Relaxed structures: MnFe6PtNi8

The amount of Co in MnFe6PtNi8 was varied, by putting it in place of one Fe atom (site 3 of 6) in cells of 32 and 16 atoms. In each cell the atoms and the lattice relaxed.

MnFe6PtNi8 (I4mm), spin-polarized, relaxed in r2SCAN:
{"group": "I4mm", "cell": {"a": 3.621, "c": 28.296}, "sites": [["Fe", "2a", 0, 0, 0.0004], ["Fe", "2a", 0, 0, 0.1224], ["Fe", "2a", 0, 0, 0.5001], ["Fe", "2a", 0, 0, 0.6228], ["Fe", "2a", 0, 0, 0.7498], ["Fe", "2a", 0, 0, 0.877], ["Mn", "2a", 0, 0, 0.3778], ["Ni", "4b", 0, 0.5, 0.0613], ["Ni", "4b", 0, 0.5, 0.1845], ["Ni", "4b", 0, 0.5, 0.3151], ["Ni", "4b", 0, 0.5, 0.4391], ["Pt", "2a", 0, 0, 0.2497]]}

Co substituting for Fe (site 3 of 6) in MnFe6PtNi8 (I4mm), 8.33% Co, spin-polarized, relaxed in PBEsol:
32
Lattice="-3.5313 3.5313 0 -3.5313 -3.5313 0 1.7656 1.7656 14.2345" pbc="T T T"
Fe -3.531 0 0
Ni -3.532 -1.767 1.735
Ni -5.298 0 1.735
Ni -1.764 0 1.735
Ni -3.531 1.767 1.735
Mn -1.766 -1.766 3.493
Fe -3.531 0 3.487
Fe 0 0 3.491
Mn -1.766 1.766 3.494
Ni -3.53 -1.766 5.259
Ni -5.297 0.002 5.259
Ni -1.766 -0.001 5.259
Ni -3.533 1.766 5.259
Pt -1.766 -1.766 7.139
Fe -3.531 0 7.124
Fe 0 0 7.124
Pt -1.766 1.766 7.126
Ni -1.766 0.005 9.003
Ni -3.526 1.766 9.003
Ni -0.005 1.766 9.003
Ni -1.766 3.526 9.003
Fe -1.766 -1.766 10.744
Fe -3.531 0 10.744
Fe 0 0 10.744
Co -1.766 1.766 10.737
Ni -1.766 0.009 12.471
Ni -3.523 1.766 12.471
Ni -0.009 1.766 12.471
Ni -1.766 3.523 12.471
Fe -1.766 -1.766 14.216
Fe -3.531 0 14.225
Fe 0 0 14.226

Co substituting for Fe (site 3 of 6) in MnFe6PtNi8 (I4mm), 8.33% Co, spin-polarized, relaxed in r2SCAN:
32
Lattice="-3.6099 3.6099 0 -3.6097 -3.6097 0 1.8048 1.8048 14.1812" pbc="T T T"
Ni -3.61 -1.807 1.725
Ni -5.417 0 1.725
Ni -1.803 0 1.725
Ni -3.61 1.807 1.725
Mn -1.805 -1.805 3.467
Fe -3.61 0 3.488
Fe 0 0 3.495
Mn -1.805 1.805 3.467
Ni -3.609 -1.804 5.248
Ni -5.414 0.001 5.248
Ni -1.806 -0.001 5.248
Ni -3.611 1.804 5.248
Pt -1.805 -1.805 7.11
Fe -3.61 0 7.101
Fe 0 0 7.098
Pt -1.805 1.805 7.099
Ni -1.805 0.007 8.956
Ni -3.603 1.805 8.956
Ni -0.007 1.805 8.956
Ni -1.805 3.603 8.956
Fe -1.805 -1.805 10.708
Fe -3.61 0 10.701
Fe 0 0 10.702
Co -1.805 1.805 10.7
Ni -1.805 0.01 12.432
Ni -3.6 1.805 12.432
Ni -0.01 1.805 12.432
Ni -1.805 3.6 12.432
Fe -1.805 -1.805 14.159
Fe -3.61 0 14.173
Fe 0 0 14.173
Fe -1.805 1.805 14.177

Co substituting for Fe (site 3 of 6) in MnFe6PtNi8 (I4mm), 16.7% Co, spin-polarized, relaxed in PBEsol:
16
Lattice="0 -3.5292 0 -3.5292 0 0 1.7646 -1.7646 -14.2223" pbc="T T T"
Ni -1.765 -3.529 -12.494
Ni 0 -1.765 -12.494
Mn 0 -3.529 -10.731
Fe -1.765 -1.765 -10.736
Ni -1.765 -3.529 -8.966
Ni 0 -1.765 -8.966
Pt 0 -3.529 -7.094
Fe -1.765 -1.765 -7.103
Ni -1.765 -3.529 -5.222
Ni 0 -1.765 -5.222
Co 0 -3.529 -3.491
Fe -1.765 -1.765 -3.489
Ni -1.765 -3.529 -1.765
Ni 0 -1.765 -1.765
Fe 0 -3.529 -0.009
Fe -1.765 -1.765 -0.009

Co substituting for Fe (site 3 of 6) in MnFe6PtNi8 (I4mm), 16.7% Co, spin-polarized, relaxed in r2SCAN:
16
Lattice="0 -3.602 0 -3.602 0 0 1.801 -1.801 -14.2028" pbc="T T T"
Ni -1.801 -3.602 -12.475
Ni 0 -1.801 -12.475
Mn 0 -3.602 -10.73
Fe -1.801 -1.801 -10.706
Ni -1.801 -3.602 -8.945
Ni 0 -1.801 -8.945
Pt 0 -3.602 -7.085
Fe -1.801 -1.801 -7.089
Ni -1.801 -3.602 -5.231
Ni 0 -1.801 -5.231
Co 0 -3.602 -3.481
Fe -1.801 -1.801 -3.483
Ni -1.801 -3.602 -1.759
Ni 0 -1.801 -1.759
Fe 0 -3.602 -0.016
Fe -1.801 -1.801 -0.01
